Relaxed structures: CdZnO2

Hydrostatic pressure was applied to CdZnO2. The atoms and the lattice relaxed at each pressure.

CdZnO2 (P3m1), relaxed in PBEsol (Quantum ESPRESSO):
{"group": "P3m1", "cell": {"a": 3.378, "c": 16.85}, "sites": [["Cd", "1a", 0, 0, 0.1701], ["Cd", "1b", "1/3", "2/3", 0.3539], ["Cd", "1b", "1/3", "2/3", 0.9864], ["O", "1a", 0, 0, 0.2989], ["O", "1a", 0, 0, 0.6341], ["O", "1a", 0, 0, 0.932], ["O", "1b", "1/3", "2/3", 0.1151], ["O", "1b", "1/3", "2/3", 0.4845], ["O", "1b", "1/3", "2/3", 0.7836], ["Zn", "1a", 0, 0, 0.5178], ["Zn", "1a", 0, 0, 0.8169], ["Zn", "1b", "1/3", "2/3", 0.6673]]}

CdZnO2 (P3m1), at 5 GPa, relaxed in PBEsol (Quantum ESPRESSO):
{"group": "P3m1", "cell": {"a": 3.319, "c": 16.777}, "sites": [["Cd", "1a", 0, 0, 0.1712], ["Cd", "1b", "1/3", "2/3", 0.3553], ["Cd", "1b", "1/3", "2/3", 0.9872], ["O", "1a", 0, 0, 0.2985], ["O", "1a", 0, 0, 0.6337], ["O", "1a", 0, 0, 0.9308], ["O", "1b", "1/3", "2/3", 0.1143], ["O", "1b", "1/3", "2/3", 0.4846], ["O", "1b", "1/3", "2/3", 0.7829], ["Zn", "1a", 0, 0, 0.5181], ["Zn", "1a", 0, 0, 0.8166], ["Zn", "1b", "1/3", "2/3", 0.6674]]}

CdZnO2 (P3m1), at 10 GPa, relaxed in PBEsol (Quantum ESPRESSO):
{"group": "P3m1", "cell": {"a": 3.265, "c": 16.744}, "sites": [["Cd", "1a", 0, 0, 0.1722], ["Cd", "1b", "1/3", "2/3", 0.3566], ["Cd", "1b", "1/3", "2/3", 0.988], ["O", "1a", 0, 0, 0.298], ["O", "1a", 0, 0, 0.6331], ["O", "1a", 0, 0, 0.9298], ["O", "1b", "1/3", "2/3", 0.1136], ["O", "1b", "1/3", "2/3", 0.4844], ["O", "1b", "1/3", "2/3", 0.7822], ["Zn", "1a", 0, 0, 0.5184], ["Zn", "1a", 0, 0, 0.8167], ["Zn", "1b", "1/3", "2/3", 0.6676]]}

CdZnO2 (P3m1), at 20 GPa, relaxed in PBEsol (Quantum ESPRESSO) (doubtful):
{"group": "P3m1", "cell": {"a": 3.162, "c": 16.809}, "sites": [["Cd", "1a", 0, 0, 0.1743], ["Cd", "1b", "1/3", "2/3", 0.3587], ["Cd", "1b", "1/3", "2/3", 0.99], ["O", "1a", 0, 0, 0.2966], ["O", "1a", 0, 0, 0.6317], ["O", "1a", 0, 0, 0.928], ["O", "1b", "1/3", "2/3", 0.1121], ["O", "1b", "1/3", "2/3", 0.483], ["O", "1b", "1/3", "2/3", 0.7806], ["Zn", "1a", 0, 0, 0.5196], ["Zn", "1a", 0, 0, 0.8175], ["Zn", "1b", "1/3", "2/3", 0.6686]]}
